Relaxed structures: GaAl5N3P3

In GaAl5N3P3, a fraction x of the Ga atoms was replaced by In. Every composition used one cell of 24 atoms with 2 of these sites, and the atoms and the lattice relaxed.

GaAl5N3P3 (P1), relaxed in PBEsol (VASP):
24
Lattice="5.5833 3.3518 0.0004 -1.8578 6.7034 -0.0002 4.1319 -0.6597 8.14" pbc="T T T"
P 0.717 2.003 0.502
P -0.212 5.355 0.502
Al 3.036 4.451 1.765
Al 2.107 7.802 1.765
Al 6.362 3.567 1.892
Al 5.433 6.919 1.892
P 4.424 3.031 2.892
P 3.495 6.382 2.892
P 2.322 0.643 3.48
P 1.393 3.995 3.48
Ga 6.997 5.548 4.807
Ga 6.068 8.899 4.806
Al 4.695 3.106 5.321
Al 3.767 6.457 5.321
N 6.139 1.701 5.694
N 5.21 5.053 5.694
N 2.937 2.618 6.158
N 2.008 5.97 6.157
Al 3.207 0.889 7.069
Al 2.278 4.24 7.069
Al 6.772 1.877 7.488
Al 5.843 5.228 7.488
N 7.133 3.781 7.962
N 6.204 7.133 7.962

GaAl5N3P3 (P1), relaxed in LDA (CP2K):
24
Lattice="5.5808 3.3356 0.0252 -1.8416 6.6454 -0.0001 4.1549 -0.6376 8.0683" pbc="T T T"
P 0.696 1.981 0.485
P -0.225 5.304 0.485
Al 3.069 4.428 1.784
Al 2.148 7.751 1.784
Al 6.364 3.552 1.888
Al 5.444 6.875 1.888
P 4.451 3.022 2.888
P 3.53 6.345 2.888
P 2.322 0.643 3.419
P 1.401 3.966 3.419
Ga 7.03 5.526 4.782
Ga 6.11 8.849 4.782
Al 4.722 3.097 5.291
Al 3.801 6.42 5.291
N 6.167 1.709 5.664
N 5.247 5.032 5.664
N 2.959 2.609 6.1
N 2.038 5.932 6.1
Al 3.215 0.891 7.009
Al 2.294 4.214 7.009
Al 6.779 1.879 7.449
Al 5.859 5.201 7.449
N 7.152 3.771 7.924
N 6.231 7.094 7.924

InGaAl10N6P6 (P1), relaxed in LDA (CP2K):
24
Lattice="5.6835 3.3708 0.0478 -1.844 6.6628 -0.0007 4.2474 -0.6158 8.1256" pbc="T T T"
P 0.65 1.993 0.473
P -0.214 5.301 0.477
Al 3.23 4.467 1.805
Al 2.287 7.826 1.813
Al 6.504 3.603 1.89
Al 5.539 6.913 1.927
P 4.618 3.072 2.944
P 3.627 6.389 2.951
P 2.381 0.772 3.329
P 1.509 3.896 3.314
Ga 7.184 5.588 4.841
In 6.231 8.9 4.787
Al 4.797 3.126 5.371
Al 3.899 6.459 5.388
N 5.394 5.085 5.731
N 6.177 1.717 5.791
N 3.004 2.637 6.138
N 2.19 5.973 6.204
Al 8.969 4.274 7.102
Al 8.042 7.616 7.125
Al 5.995 5.245 7.53
Al 6.866 1.91 7.556
N 7.312 3.81 8
N 6.378 7.162 8.01

InAl5N3P3 (P1), relaxed in PBEsol (VASP):
24
Lattice="5.7967 3.4143 0.0473 -1.861 6.7155 -0.0003 4.3225 -0.6102 8.2594" pbc="T T T"
P 0.669 1.993 0.473
P -0.261 5.351 0.472
Al 3.373 4.551 1.817
Al 2.443 7.909 1.817
Al 6.62 3.642 1.935
Al 5.69 7 1.935
P 4.715 3.115 3.024
P 3.785 6.473 3.024
P 2.515 0.696 3.271
P 1.585 4.053 3.271
In 7.271 5.63 4.863
In 6.341 8.987 4.863
Al 4.868 3.157 5.512
Al 3.938 6.515 5.512
N 6.299 1.746 5.9
N 5.369 5.103 5.9
N 3.128 2.675 6.299
N 2.198 6.032 6.299
Al 9.132 4.339 7.232
Al 8.202 7.696 7.232
Al 6.998 1.939 7.691
Al 6.067 5.297 7.691
N 7.448 3.872 8.134
N 6.518 7.23 8.134

InAl5N3P3 (P1), relaxed in LDA (CP2K):
24
Lattice="5.771 3.3935 0.0569 -1.847 6.6647 -0.0003 4.3132 -0.5992 8.194" pbc="T T T"
P 0.665 1.978 0.471
P -0.259 5.31 0.471
Al 3.353 4.518 1.82
Al 2.43 7.85 1.82
Al 6.581 3.617 1.922
Al 5.657 6.95 1.921
P 4.695 3.096 3
P 3.772 6.428 3
P 2.486 0.688 3.228
P 1.563 4.021 3.228
In 7.266 5.601 4.841
In 6.343 8.934 4.841
Al 4.866 3.143 5.468
Al 3.943 6.475 5.468
N 6.289 1.743 5.86
N 5.365 5.075 5.86
N 3.135 2.663 6.251
N 2.212 5.995 6.251
Al 9.104 4.317 7.191
Al 8.18 7.649 7.19
Al 6.972 1.932 7.639
Al 6.049 5.265 7.639
N 7.428 3.853 8.083
N 6.505 7.185 8.082
